Relaxed structures: HgCr2O4

Biaxial strain was applied to HgCr2O4 in the (100) plane. Positive strain is tensile. The atoms and the rest of the lattice relaxed, so that the only stress is the imposed one.

HgCr2O4 (I41/amd), spin-polarized, relaxed in r2SCAN:
{"group": "I4_1/amd", "origin": 2, "cell": {"a": 6.16, "c": 8.622}, "sites": [["Cr", "8d", 0, 0, 0.5], ["Hg", "4a", 0, 0.25, 0.875], ["O", "16h", 0, 0.043, 0.2692]]}

HgCr2O4 (I41/amd), spin-polarized, relaxed in PBEsol:
{"group": "I4_1/amd", "origin": 2, "cell": {"a": 6.141, "c": 8.519}, "sites": [["Cr", "8c", 0, 0, 0], ["Hg", "4b", 0, 0.25, 0.375], ["O", "16h", 0, 0.0453, 0.7682]]}

HgCr2O4 (I41/amd), -1% biaxial strain in the (100) plane, spin-polarized, relaxed in r2SCAN:
{"group": "Imma", "cell": {"a": 6.098, "b": 6.226, "c": 8.536}, "sites": [["Cr", "4a", 0, 0, 0], ["Cr", "4d", 0.25, 0.25, 0.75], ["Hg", "4e", 0, 0.25, 0.37], ["O", "8h", 0, 0.0447, 0.7682], ["O", "8i", 0.2068, 0.25, 0.9824]]}

HgCr2O4 (I41/amd), -1% biaxial strain in the (100) plane, spin-polarized, relaxed in PBEsol:
{"group": "Imma", "cell": {"a": 6.08, "b": 6.21, "c": 8.434}, "sites": [["Cr", "4a", 0, 0, 0], ["Cr", "4d", 0.25, 0.25, 0.75], ["Hg", "4e", 0, 0.25, 0.3696], ["O", "8h", 0, 0.047, 0.7671], ["O", "8i", 0.2046, 0.25, 0.9835]]}

HgCr2O4 (I41/amd), -1% biaxial strain in the (100) plane, spin-polarized, relaxed in HSE06:
{"group": "Imma", "cell": {"a": 6.08, "b": 6.203, "c": 8.534}, "sites": [["Cr", "4a", 0, 0, 0], ["Cr", "4d", 0.25, 0.25, 0.75], ["Hg", "4e", 0, 0.25, 0.3707], ["O", "8h", 0, 0.0436, 0.7684], ["O", "8i", 0.2075, 0.25, 0.9821]]}

HgCr2O4 (I41/amd), -2% biaxial strain in the (100) plane, spin-polarized, relaxed in r2SCAN:
{"group": "Imma", "cell": {"a": 6.036, "b": 6.293, "c": 8.45}, "sites": [["Cr", "4a", 0, 0, 0], ["Cr", "4d", 0.25, 0.25, 0.75], ["Hg", "4e", 0, 0.25, 0.3646], ["O", "8h", 0, 0.0462, 0.767], ["O", "8i", 0.2067, 0.25, 0.9841]]}

HgCr2O4 (I41/amd), -2% biaxial strain in the (100) plane, spin-polarized, relaxed in PBEsol:
{"group": "Imma", "cell": {"a": 6.018, "b": 6.279, "c": 8.349}, "sites": [["Cr", "4a", 0, 0, 0], ["Cr", "4d", 0.25, 0.25, 0.75], ["Hg", "4e", 0, 0.25, 0.3639], ["O", "8h", 0, 0.0485, 0.7659], ["O", "8i", 0.2045, 0.25, 0.9852]]}

HgCr2O4 (I41/amd), -2% biaxial strain in the (100) plane, spin-polarized, relaxed in HSE06:
{"group": "Imma", "cell": {"a": 6.019, "b": 6.266, "c": 8.448}, "sites": [["Cr", "4a", 0, 0, 0], ["Cr", "4d", 0.25, 0.25, 0.75], ["Hg", "4e", 0, 0.25, 0.3661], ["O", "8h", 0, 0.045, 0.7673], ["O", "8i", 0.2073, 0.25, 0.9837]]}

HgCr2O4 (I41/amd), -3% biaxial strain in the (100) plane, spin-polarized, relaxed in r2SCAN:
{"group": "Imma", "cell": {"a": 5.975, "b": 6.359, "c": 8.364}, "sites": [["Cr", "4a", 0, 0, 0], ["Cr", "4d", 0.25, 0.25, 0.75], ["Hg", "4e", 0, 0.25, 0.359], ["O", "8h", 0, 0.0476, 0.7657], ["O", "8i", 0.2067, 0.25, 0.9858]]}

HgCr2O4 (I41/amd), -3% biaxial strain in the (100) plane, spin-polarized, relaxed in PBEsol:
{"group": "Imma", "cell": {"a": 5.957, "b": 6.346, "c": 8.263}, "sites": [["Cr", "4a", 0, 0, 0], ["Cr", "4d", 0.25, 0.25, 0.75], ["Hg", "4e", 0, 0.25, 0.3581], ["O", "8h", 0, 0.0499, 0.7645], ["O", "8i", 0.2045, 0.25, 0.987]]}

HgCr2O4 (I41/amd), -3% biaxial strain in the (100) plane, spin-polarized, relaxed in HSE06:
{"group": "Imma", "cell": {"a": 5.957, "b": 6.328, "c": 8.362}, "sites": [["Cr", "4a", 0, 0, 0], ["Cr", "4d", 0.25, 0.25, 0.75], ["Hg", "4e", 0, 0.25, 0.3611], ["O", "8h", 0, 0.0462, 0.7662], ["O", "8i", 0.2071, 0.25, 0.9853]]}

HgCr2O4 (I41/amd), -3% biaxial strain in the (100) plane, other dimensions held, spin-polarized, relaxed in r2SCAN:
{"group": "Imma", "cell": {"a": 5.975, "b": 6.159, "c": 8.364}, "sites": [["Cr", "4a", 0, 0, 0], ["Cr", "4d", 0.25, 0.25, 0.75], ["Hg", "4e", 0, 0.25, 0.3668], ["O", "8h", 0, 0.0448, 0.7668], ["O", "8i", 0.2076, 0.25, 0.9839]]}

HgCr2O4 (I41/amd), -3% biaxial strain in the (100) plane, other dimensions held, spin-polarized, relaxed in PBEsol:
{"group": "Imma", "cell": {"a": 5.957, "b": 6.141, "c": 8.263}, "sites": [["Cr", "4a", 0, 0, 0], ["Cr", "4d", 0.25, 0.25, 0.75], ["Hg", "4e", 0, 0.25, 0.3664], ["O", "8h", 0, 0.0469, 0.7656], ["O", "8i", 0.2056, 0.25, 0.9852]]}

HgCr2O4 (I41/amd), -3% biaxial strain in the (100) plane, other dimensions held, spin-polarized, relaxed in HSE06:
{"group": "Imma", "cell": {"a": 5.957, "b": 6.142, "c": 8.362}, "sites": [["Cr", "4a", 0, 0, 0], ["Cr", "4d", 0.25, 0.25, 0.75], ["Hg", "4e", 0, 0.25, 0.3677], ["O", "8h", 0, 0.0438, 0.7672], ["O", "8i", 0.2082, 0.25, 0.9836]]}
